Relaxed structures: Hf2S3Te

In Hf2S3Te, every Hf atom was replaced by Ge, Zr or Sn. Each began in the structure of Hf2S3Te, and the atoms and the lattice relaxed within its symmetry.

Hf2S3Te (Pm), relaxed in r2SCAN+D3(BJ) (our DFT code):
{"group": "Pm", "cell": {"a": 6.303, "b": 3.711, "c": 6.414, "beta": 90.71}, "sites": [["Hf", "1a", 0.9823, 0, 0.9936], ["Hf", "1b", 0.9878, 0.5, 0.5061], ["S", "1a", 0.2107, 0, 0.6689], ["S", "1a", 0.7718, 0, 0.3288], ["S", "1b", 0.7633, 0.5, 0.8325], ["Te", "1b", 0.2841, 0.5, 0.1702]]}

Hf2S3Te (Pm), relaxed in BEEF-vdW (VASP):
{"group": "Pm", "cell": {"a": 6.449, "b": 3.729, "c": 6.674, "beta": 90.94}, "sites": [["Hf", "1a", 0.9935, 0, 0.9824], ["Hf", "1b", 0.5057, 0.5, 0.9878], ["S", "1a", 0.3275, 0, 0.7826], ["S", "1a", 0.6696, 0, 0.1991], ["S", "1b", 0.832, 0.5, 0.7749], ["Te", "1b", 0.1717, 0.5, 0.2732]]}

Hf2S3Te (Pm), relaxed in HSE06+D3(BJ) (our DFT code):
{"group": "Pm", "cell": {"a": 6.034, "b": 3.676, "c": 6.341, "beta": 90.84}, "sites": [["Hf", "1a", 0.9809, 0, 0.9936], ["Hf", "1b", 0.9894, 0.5, 0.5061], ["S", "1a", 0.2241, 0, 0.6701], ["S", "1a", 0.7606, 0, 0.33], ["S", "1b", 0.7502, 0.5, 0.8305], ["Te", "1b", 0.2949, 0.5, 0.1698]]}

Hf2S3Te (Pm), relaxed in optB88-vdW (CP2K):
{"group": "Pm", "cell": {"a": 6.3, "b": 3.715, "c": 6.421, "beta": 90.78}, "sites": [["Hf", "1a", 0.9811, 0, 0.9933], ["Hf", "1b", 0.9888, 0.5, 0.5063], ["S", "1a", 0.2136, 0, 0.6695], ["S", "1a", 0.7692, 0, 0.3292], ["S", "1b", 0.7597, 0.5, 0.8314], ["Te", "1b", 0.2875, 0.5, 0.1702]]}

Ge2S3Te (Pm), relaxed in rVV10 (our DFT code):
{"group": "Pm", "cell": {"a": 6.209, "b": 3.417, "c": 6.54, "beta": 90.3}, "sites": [["Ge", "1a", 0.9603, 0, 0.9715], ["Ge", "1b", 0.0079, 0.5, 0.4942], ["S", "1a", 0.2138, 0, 0.6786], ["S", "1a", 0.7729, 0, 0.3539], ["S", "1b", 0.7437, 0.5, 0.827], ["Te", "1b", 0.3014, 0.5, 0.1747]]}

Ge2S3Te (Pm), relaxed in BEEF-vdW (VASP):
{"group": "Pm", "cell": {"a": 6.522, "b": 3.393, "c": 6.574, "beta": 90.51}, "sites": [["Ge", "1a", 0.9685, 0, 0.9726], ["Ge", "1b", 0.4964, 0.5, 0.9977], ["S", "1a", 0.3522, 0, 0.7854], ["S", "1a", 0.6743, 0, 0.1985], ["S", "1b", 0.8288, 0.5, 0.7653], ["Te", "1b", 0.1797, 0.5, 0.2806]]}

Ge2S3Te (Pm), relaxed in HSE06+D3(BJ) (our DFT code):
{"group": "Pm", "cell": {"a": 6.013, "b": 3.391, "c": 6.126, "beta": 90.2}, "sites": [["Ge", "1a", 0.9744, 0, 0.9868], ["Ge", "1b", 0.9996, 0.5, 0.5039], ["S", "1a", 0.2145, 0, 0.6768], ["S", "1a", 0.7711, 0, 0.3416], ["S", "1b", 0.7555, 0.5, 0.8232], ["Te", "1b", 0.285, 0.5, 0.1677]]}

Ge2S3Te (Pm), relaxed in optB88-vdW (CP2K):
{"group": "Pm", "cell": {"a": 6.255, "b": 3.427, "c": 6.506, "beta": 90.34}, "sites": [["Ge", "1a", 0.957, 0, 0.9738], ["Ge", "1b", 0.0105, 0.5, 0.4936], ["S", "1a", 0.212, 0, 0.68], ["S", "1a", 0.7754, 0, 0.3517], ["S", "1b", 0.744, 0.5, 0.8258], ["Te", "1b", 0.3012, 0.5, 0.1751]]}

Zr2S3Te (Pm), relaxed in rVV10 (our DFT code):
{"group": "Pm", "cell": {"a": 6.263, "b": 3.768, "c": 6.534, "beta": 90.71}, "sites": [["S", "1a", 0.2176, 0, 0.669], ["S", "1a", 0.7668, 0, 0.3286], ["S", "1b", 0.7556, 0.5, 0.832], ["Te", "1b", 0.2932, 0.5, 0.1704], ["Zr", "1a", 0.9793, 0, 0.993], ["Zr", "1b", 0.9876, 0.5, 0.507]]}

Zr2S3Te (Pm), relaxed in BEEF-vdW (VASP):
{"group": "Pm", "cell": {"a": 6.518, "b": 3.759, "c": 6.647, "beta": 90.86}, "sites": [["S", "1a", 0.3275, 0, 0.781], ["S", "1a", 0.6691, 0, 0.202], ["S", "1b", 0.832, 0.5, 0.7722], ["Te", "1b", 0.1715, 0.5, 0.2765], ["Zr", "1a", 0.9935, 0, 0.9806], ["Zr", "1b", 0.5064, 0.5, 0.9876]]}

Zr2S3Te (Pm), relaxed in HSE06+D3(BJ) (our DFT code):
{"group": "Pm", "cell": {"a": 5.991, "b": 3.692, "c": 6.377, "beta": 90.81}, "sites": [["S", "1a", 0.2273, 0, 0.6696], ["S", "1a", 0.7586, 0, 0.3299], ["S", "1b", 0.7473, 0.5, 0.8305], ["Te", "1b", 0.298, 0.5, 0.1698], ["Zr", "1a", 0.9798, 0, 0.9935], ["Zr", "1b", 0.9891, 0.5, 0.5067]]}

Zr2S3Te (Pm), relaxed in optB88-vdW (CP2K):
{"group": "Pm", "cell": {"a": 6.3, "b": 3.746, "c": 6.492, "beta": 90.65}, "sites": [["S", "1a", 0.2172, 0, 0.6686], ["S", "1a", 0.7666, 0, 0.3291], ["S", "1b", 0.7568, 0.5, 0.8321], ["Te", "1b", 0.2915, 0.5, 0.1702], ["Zr", "1a", 0.9802, 0, 0.9932], ["Zr", "1b", 0.9877, 0.5, 0.5068]]}

Sn2S3Te (Pm), relaxed in r2SCAN+D3(BJ) (our DFT code):
{"group": "Pm", "cell": {"a": 6.24, "b": 3.791, "c": 6.506, "beta": 90.24}, "sites": [["S", "1a", 0.2182, 0, 0.6722], ["S", "1a", 0.762, 0, 0.3343], ["S", "1b", 0.7564, 0.5, 0.8288], ["Sn", "1a", 0.986, 0, 0.9958], ["Sn", "1b", 0.9947, 0.5, 0.5044], ["Te", "1b", 0.2828, 0.5, 0.1645]]}

Sn2S3Te (Pm), relaxed in rVV10 (our DFT code):
{"group": "Pm", "cell": {"a": 6.121, "b": 3.838, "c": 6.693, "beta": 90.15}, "sites": [["S", "1a", 0.2295, 0, 0.6749], ["S", "1a", 0.752, 0, 0.3374], ["S", "1b", 0.7425, 0.5, 0.8253], ["Sn", "1a", 0.9792, 0, 0.9932], ["Sn", "1b", 0.9989, 0.5, 0.5048], ["Te", "1b", 0.2979, 0.5, 0.1644]]}

Sn2S3Te (Pm), relaxed in BEEF-vdW (VASP):
{"group": "Pm", "cell": {"a": 6.625, "b": 3.844, "c": 6.637, "beta": 90.16}, "sites": [["S", "1a", 0.3336, 0, 0.7727], ["S", "1a", 0.6716, 0, 0.2066], ["S", "1b", 0.8296, 0.5, 0.7678], ["Sn", "1a", 0.9952, 0, 0.9867], ["Sn", "1b", 0.5041, 0.5, 0.9937], ["Te", "1b", 0.1658, 0.5, 0.2725]]}

Sn2S3Te (Pm), relaxed in HSE06+D3(BJ) (our DFT code):
{"group": "Pm", "cell": {"a": 5.964, "b": 3.749, "c": 6.434, "beta": 90.33}, "sites": [["S", "1a", 0.2285, 0, 0.6739], ["S", "1a", 0.7538, 0, 0.3359], ["S", "1b", 0.7461, 0.5, 0.8264], ["Sn", "1a", 0.9827, 0, 0.9959], ["Sn", "1b", 0.9974, 0.5, 0.5047], ["Te", "1b", 0.2915, 0.5, 0.1632]]}

Sn2S3Te (Pm), relaxed in optB88-vdW (CP2K):
{"group": "Pm", "cell": {"a": 6.058, "b": 3.904, "c": 6.699, "beta": 90.27}, "sites": [["S", "1a", 0.2309, 0, 0.6732], ["S", "1a", 0.7489, 0, 0.3357], ["S", "1b", 0.7429, 0.5, 0.8272], ["Sn", "1a", 0.9851, 0, 0.995], ["Sn", "1b", 0.997, 0.5, 0.5049], ["Te", "1b", 0.2953, 0.5, 0.164]]}

Ge2S3Te (Pm), held on the lattice of Hf2S3Te, relaxed in r2SCAN+D3(BJ) (our DFT code):
{"group": "Pm", "cell": {"a": 6.304, "b": 3.711, "c": 6.414, "beta": 90.72}, "sites": [["Ge", "1a", 0.9859, 0, 0.9825], ["Ge", "1b", 0.9918, 0.5, 0.5056], ["S", "1a", 0.198, 0, 0.676], ["S", "1a", 0.783, 0, 0.3382], ["S", "1b", 0.7749, 0.5, 0.8244], ["Te", "1b", 0.2664, 0.5, 0.1735]]}

Ge2S3Te (Pm), held on the lattice of Hf2S3Te, relaxed in rVV10 (our DFT code):
{"group": "Pm", "cell": {"a": 6.282, "b": 3.745, "c": 6.478, "beta": 90.75}, "sites": [["Ge", "1a", 0.9697, 0, 0.9775], ["Ge", "1b", 0.9991, 0.5, 0.5034], ["S", "1a", 0.2062, 0, 0.6814], ["S", "1a", 0.7758, 0, 0.3399], ["S", "1b", 0.7593, 0.5, 0.8216], ["Te", "1b", 0.2901, 0.5, 0.1762]]}

Ge2S3Te (Pm), held on the lattice of Hf2S3Te, relaxed in BEEF-vdW (VASP):
{"group": "Pm", "cell": {"a": 6.449, "b": 3.729, "c": 6.673, "beta": 91.01}, "sites": [["Ge", "1a", 0.98, 0, 0.9819], ["Ge", "1b", 0.5038, 0.5, 0.9932], ["S", "1a", 0.3385, 0, 0.7909], ["S", "1a", 0.6779, 0, 0.1909], ["S", "1b", 0.8221, 0.5, 0.7815], ["Te", "1b", 0.1776, 0.5, 0.2617]]}

Ge2S3Te (Pm), held on the lattice of Hf2S3Te, relaxed in HSE06+D3(BJ) (our DFT code):
{"group": "Pm", "cell": {"a": 6.034, "b": 3.676, "c": 6.341, "beta": 90.84}, "sites": [["Ge", "1a", 0.9849, 0, 0.9859], ["Ge", "1b", 0.9933, 0.5, 0.5063], ["S", "1a", 0.2047, 0, 0.6766], ["S", "1a", 0.7771, 0, 0.3353], ["S", "1b", 0.7674, 0.5, 0.8239], ["Te", "1b", 0.2726, 0.5, 0.1719]]}

Ge2S3Te (Pm), held on the lattice of Hf2S3Te, relaxed in optB88-vdW (CP2K):
{"group": "Pm", "cell": {"a": 6.296, "b": 3.716, "c": 6.421, "beta": 90.8}, "sites": [["Ge", "1a", 0.9708, 0, 0.9805], ["Ge", "1b", 0.9995, 0.5, 0.5031], ["S", "1a", 0.207, 0, 0.6811], ["S", "1a", 0.7745, 0, 0.3382], ["S", "1b", 0.7592, 0.5, 0.8217], ["Te", "1b", 0.289, 0.5, 0.1754]]}
